Relaxed structures: PbSnSSe

A uniaxial stress strained PbSnSSe along [100]. Positive strain is tensile. Indices refer to the conventional cell of the ordered crystal (Amm2). The atoms and the rest of the lattice relaxed, so that the only stress is the imposed one.

PbSnSSe (Amm2), -0.8% uniaxial strain along [100], relaxed in rev-vdW-DF2 (VASP):
{"group": "Amm2", "cell": {"a": 4.256, "b": 4.228, "c": 11.762}, "sites": [["Pb", "2a", 0, 0, 0.1245], ["S", "2a", 0, 0, 0.359], ["Se", "2b", 0.5, 0, 0.6437], ["Sn", "2b", 0.5, 0, 0.8728]]}

PbSnSSe (Amm2), +0.8% uniaxial strain along [100], relaxed in rev-vdW-DF2 (VASP):
{"group": "Amm2", "cell": {"a": 4.324, "b": 4.193, "c": 11.729}, "sites": [["Pb", "2a", 0, 0, 0.125], ["S", "2a", 0, 0, 0.3598], ["Se", "2b", 0.5, 0, 0.6426], ["Sn", "2b", 0.5, 0, 0.8726]]}

PbSnSSe (Amm2), +1.6% uniaxial strain along [100], relaxed in rev-vdW-DF2 (VASP):
{"group": "Amm2", "cell": {"a": 4.359, "b": 4.176, "c": 11.711}, "sites": [["Pb", "2a", 0, 0, 0.1252], ["S", "2a", 0, 0, 0.3602], ["Se", "2b", 0.5, 0, 0.6421], ["Sn", "2b", 0.5, 0, 0.8724]]}

PbSnSSe (Amm2), +1.6% uniaxial strain along [100], other dimensions held, relaxed in rev-vdW-DF2 (VASP):
{"group": "Amm2", "cell": {"a": 4.359, "b": 4.21, "c": 11.746}, "sites": [["Pb", "2a", 0, 0, 0.1262], ["S", "2a", 0, 0, 0.36], ["Se", "2b", 0.5, 0, 0.6421], ["Sn", "2b", 0.5, 0, 0.8718]]}
